Relaxed structures: Ca2CuO3

In Ca2CuO3, every Cu atom was replaced by Mn or Co. Each began in the structure of Ca2CuO3, and the atoms and the lattice relaxed within its symmetry.

Ca2CuO3 (Immm), relaxed in PBEsol+U (VASP):
{"group": "Immm", "cell": {"a": 3.227, "b": 3.758, "c": 12.013}, "sites": [["Ca", "4i", 0, 0, 0.351], ["Cu", "2a", 0, 0, 0], ["O", "2d", 0, 0.5, 0], ["O", "4i", 0, 0, 0.1603]]}

Ca2CuO3 (Immm), relaxed in BEEF-vdW (VASP):
{"group": "Immm", "cell": {"a": 3.306, "b": 3.858, "c": 12.295}, "sites": [["Ca", "4i", 0, 0, 0.3507], ["Cu", "2a", 0, 0, 0], ["O", "2d", 0, 0.5, 0], ["O", "4i", 0, 0, 0.1611]]}

Ca2CuO3 (Immm), relaxed in r2SCAN+rVV10 (our DFT code):
{"group": "Immm", "cell": {"a": 3.229, "b": 3.774, "c": 12.072}, "sites": [["Ca", "4i", 0, 0, 0.3509], ["Cu", "2a", 0, 0, 0], ["O", "2d", 0, 0.5, 0], ["O", "4i", 0, 0, 0.1602]]}

Ca2MnO3 (Immm), spin-polarized, relaxed in r2SCAN (our DFT code):
{"group": "Immm", "cell": {"a": 3.313, "b": 3.785, "c": 12.138}, "sites": [["Ca", "4i", 0, 0, 0.3503], ["Mn", "2a", 0, 0, 0], ["O", "2d", 0, 0.5, 0], ["O", "4i", 0, 0, 0.1605]]}

Ca2MnO3 (Immm), spin-polarized, relaxed in PBEsol (our DFT code):
{"group": "Immm", "cell": {"a": 3.295, "b": 3.73, "c": 11.967}, "sites": [["Ca", "4i", 0, 0, 0.3519], ["Mn", "2a", 0, 0, 0], ["O", "2d", 0, 0.5, 0], ["O", "4i", 0, 0, 0.1595]]}

Ca2MnO3 (Immm), spin-polarized, relaxed in BEEF-vdW (VASP):
{"group": "Immm", "cell": {"a": 3.366, "b": 3.837, "c": 12.279}, "sites": [["Ca", "4i", 0, 0, 0.3504], ["Mn", "2a", 0, 0, 0], ["O", "2d", 0, 0.5, 0], ["O", "4i", 0, 0, 0.1605]]}

Ca2MnO3 (Immm), spin-polarized, relaxed in r2SCAN+rVV10 (our DFT code):
{"group": "Immm", "cell": {"a": 3.295, "b": 3.772, "c": 12.107}, "sites": [["Ca", "4i", 0, 0, 0.3504], ["Mn", "2a", 0, 0, 0], ["O", "2d", 0, 0.5, 0], ["O", "4i", 0, 0, 0.1605]]}

Ca2MnO3 (Immm), spin-polarized, relaxed in HSE06 (our DFT code):
{"group": "Immm", "cell": {"a": 3.321, "b": 3.804, "c": 12.16}, "sites": [["Ca", "4i", 0, 0, 0.3497], ["Mn", "2a", 0, 0, 0], ["O", "2d", 0, 0.5, 0], ["O", "4i", 0, 0, 0.1605]]}

Ca2MnO3 (Immm), spin-polarized, relaxed in LDA (CP2K):
{"group": "Immm", "cell": {"a": 3.259, "b": 3.709, "c": 11.905}, "sites": [["Ca", "4i", 0, 0, 0.3515], ["Mn", "2a", 0, 0, 0], ["O", "2d", 0, 0.5, 0], ["O", "4i", 0, 0, 0.1594]]}

Ca2CoO3 (Immm), spin-polarized, relaxed in r2SCAN (our DFT code):
{"group": "Immm", "cell": {"a": 3.289, "b": 3.66, "c": 12.179}, "sites": [["Ca", "4i", 0, 0, 0.3493], ["Co", "2a", 0, 0, 0], ["O", "2d", 0, 0.5, 0], ["O", "4i", 0, 0, 0.1596]]}

Ca2CoO3 (Immm), spin-polarized, relaxed in PBEsol (our DFT code):
{"group": "Immm", "cell": {"a": 3.28, "b": 3.592, "c": 12.044}, "sites": [["Ca", "4i", 0, 0, 0.3509], ["Co", "2a", 0, 0, 0], ["O", "2d", 0, 0.5, 0], ["O", "4i", 0, 0, 0.1594]]}

Ca2CoO3 (Immm), spin-polarized, relaxed in BEEF-vdW (VASP):
{"group": "Immm", "cell": {"a": 3.333, "b": 3.661, "c": 12.44}, "sites": [["Ca", "4i", 0, 0, 0.3497], ["Co", "2a", 0, 0, 0], ["O", "2d", 0, 0.5, 0], ["O", "4i", 0, 0, 0.1605]]}

Ca2CoO3 (Immm), spin-polarized, relaxed in r2SCAN+rVV10 (our DFT code):
{"group": "Immm", "cell": {"a": 3.27, "b": 3.649, "c": 12.146}, "sites": [["Ca", "4i", 0, 0, 0.3494], ["Co", "2a", 0, 0, 0], ["O", "2d", 0, 0.5, 0], ["O", "4i", 0, 0, 0.1597]]}

Ca2CoO3 (Immm), spin-polarized, relaxed in HSE06 (our DFT code):
{"group": "Immm", "cell": {"a": 3.295, "b": 3.668, "c": 12.188}, "sites": [["Ca", "4i", 0, 0, 0.3488], ["Co", "2a", 0, 0, 0], ["O", "2d", 0, 0.5, 0], ["O", "4i", 0, 0, 0.1591]]}

Ca2MnO3 (Immm), held on the lattice of Ca2CuO3, spin-polarized, relaxed in r2SCAN (our DFT code):
{"group": "Immm", "cell": {"a": 3.248, "b": 3.785, "c": 12.099}, "sites": [["Ca", "4i", 0, 0, 0.3502], ["Mn", "2a", 0, 0, 0], ["O", "2d", 0, 0.5, 0], ["O", "4i", 0, 0, 0.1605]]}

Ca2MnO3 (Immm), held on the lattice of Ca2CuO3, spin-polarized, relaxed in PBEsol (our DFT code):
{"group": "Immm", "cell": {"a": 3.232, "b": 3.776, "c": 12.004}, "sites": [["Ca", "4i", 0, 0, 0.3516], ["Mn", "2a", 0, 0, 0], ["O", "2d", 0, 0.5, 0], ["O", "4i", 0, 0, 0.1592]]}

Ca2MnO3 (Immm), held on the lattice of Ca2CuO3, spin-polarized, relaxed in BEEF-vdW (VASP):
{"group": "Immm", "cell": {"a": 3.306, "b": 3.858, "c": 12.294}, "sites": [["Ca", "4i", 0, 0, 0.3503], ["Mn", "2a", 0, 0, 0], ["O", "2d", 0, 0.5, 0], ["O", "4i", 0, 0, 0.1603]]}

Ca2MnO3 (Immm), held on the lattice of Ca2CuO3, spin-polarized, relaxed in r2SCAN+rVV10 (our DFT code):
{"group": "Immm", "cell": {"a": 3.229, "b": 3.774, "c": 12.071}, "sites": [["Ca", "4i", 0, 0, 0.3502], ["Mn", "2a", 0, 0, 0], ["O", "2d", 0, 0.5, 0], ["O", "4i", 0, 0, 0.1606]]}

Ca2MnO3 (Immm), held on the lattice of Ca2CuO3, spin-polarized, relaxed in HSE06 (our DFT code):
{"group": "Immm", "cell": {"a": 3.256, "b": 3.801, "c": 12.091}, "sites": [["Ca", "4i", 0, 0, 0.3497], ["Mn", "2a", 0, 0, 0], ["O", "2d", 0, 0.5, 0], ["O", "4i", 0, 0, 0.1606]]}

Ca2MnO3 (Immm), held on the lattice of Ca2CuO3, spin-polarized, relaxed in LDA (CP2K):
{"group": "Immm", "cell": {"a": 3.206, "b": 3.746, "c": 11.944}, "sites": [["Ca", "4i", 0, 0, 0.3513], ["Mn", "2a", 0, 0, 0], ["O", "2d", 0, 0.5, 0], ["O", "4i", 0, 0, 0.1591]]}
